Relaxed structures: BeHg3Se2Te2

One point defect at a time was put into BeHg3Se2Te2: Be vacancy; Hg-on-Te antisite (next to 4 Hg). The perfect cell has 32 atoms. Its lattice was held, and the atoms relaxed.

A neutral Be vacancy in BeHg3Se2Te2 (Pmm2), 32-atom cell, relaxed in r2SCAN (VASP):
{"group": "Fmm2", "cell": {"a": 8.644, "b": 17.069, "c": 25.174}, "sites": [["Be", "4a", 0, 0, 0.7447], ["Be", "8c", 0, 0.2372, 0.7391], ["Hg", "4a", 0, 0, 0.012], ["Hg", "4a", 0, 0, 0.5126], ["Hg", "8c", 0, 0.2496, 0.507], ["Hg", "16e", 0.2386, 0.1294, 0.1381], ["Hg", "16e", 0.2487, 0.1186, 0.8628], ["Se", "8b", 0.25, 0.25, 0.0683], ["Se", "8c", 0, 0.1185, 0.6981], ["Se", "8c", 0, 0.147, 0.201], ["Se", "8d", 0.2485, 0, 0.075], ["Te", "8b", 0.25, 0.25, 0.2943], ["Te", "8c", 0, 0.1224, 0.4355], ["Te", "8c", 0, 0.1229, 0.9356], ["Te", "8d", 0.2452, 0, 0.2886]]}

A neutral Be vacancy in BeHg3Se2Te2 (Pmm2), 32-atom cell, relaxed in PBEsol (VASP):
{"group": "Fmm2", "cell": {"a": 8.585, "b": 16.957, "c": 24.884}, "sites": [["Be", "4a", 0, 0, 0.7447], ["Be", "8c", 0, 0.2375, 0.7397], ["Hg", "4a", 0, 0, 0.0118], ["Hg", "4a", 0, 0, 0.5128], ["Hg", "8c", 0, 0.2498, 0.5067], ["Hg", "16e", 0.2384, 0.1294, 0.1383], ["Hg", "16e", 0.2493, 0.1181, 0.8626], ["Se", "8b", 0.25, 0.25, 0.0686], ["Se", "8c", 0, 0.1186, 0.6982], ["Se", "8c", 0, 0.145, 0.2025], ["Se", "8d", 0.2481, 0, 0.0752], ["Te", "8b", 0.25, 0.25, 0.2942], ["Te", "8c", 0, 0.1222, 0.4354], ["Te", "8c", 0, 0.1225, 0.9351], ["Te", "8d", 0.2419, 0, 0.2872]]}

A neutral Hg-on-Te antisite (next to 4 Hg) in BeHg3Se2Te2 (Pmm2), 32-atom cell, relaxed in r2SCAN (VASP):
{"group": "Fmm2", "cell": {"a": 8.644, "b": 17.069, "c": 25.174}, "sites": [["Be", "8c", 0, 0.1247, 0.1188], ["Be", "8c", 0, 0.128, 0.6149], ["Hg", "4a", 0, 0, 0.2781], ["Hg", "8b", 0.25, 0.25, 0.0098], ["Hg", "8b", 0.25, 0.25, 0.2471], ["Hg", "8c", 0, 0.0802, 0.3871], ["Hg", "8c", 0, 0.1465, 0.8847], ["Hg", "8d", 0.1961, 0, 0.7316], ["Hg", "8d", 0.2403, 0, 0.0106], ["Se", "4a", 0, 0, 0.0788], ["Se", "4a", 0, 0, 0.573], ["Se", "8c", 0, 0.2476, 0.0745], ["Se", "16e", 0.2471, 0.1253, 0.9471], ["Te", "4a", 0, 0, 0.819], ["Te", "8c", 0, 0.2236, 0.3167], ["Te", "16e", 0.2449, 0.1302, 0.6678]]}

A neutral Hg-on-Te antisite (next to 4 Hg) in BeHg3Se2Te2 (Pmm2), 32-atom cell, relaxed in PBEsol (VASP):
{"group": "Fmm2", "cell": {"a": 8.585, "b": 16.957, "c": 24.884}, "sites": [["Be", "8c", 0, 0.1255, 0.3689], ["Be", "8c", 0, 0.1272, 0.8647], ["Hg", "4a", 0, 0, 0.5311], ["Hg", "8b", 0.25, 0.25, 0.2595], ["Hg", "8b", 0.25, 0.25, 0.4976], ["Hg", "8c", 0, 0.0812, 0.6375], ["Hg", "8c", 0, 0.1432, 0.1335], ["Hg", "8d", 0.2016, 0, 0.9812], ["Hg", "8d", 0.2399, 0, 0.2611], ["Se", "4a", 0, 0, 0.3293], ["Se", "4a", 0, 0, 0.8232], ["Se", "8c", 0, 0.248, 0.3242], ["Se", "16e", 0.247, 0.1248, 0.1968], ["Te", "4a", 0, 0, 0.0681], ["Te", "8c", 0, 0.2237, 0.5672], ["Te", "16e", 0.2451, 0.131, 0.9176]]}
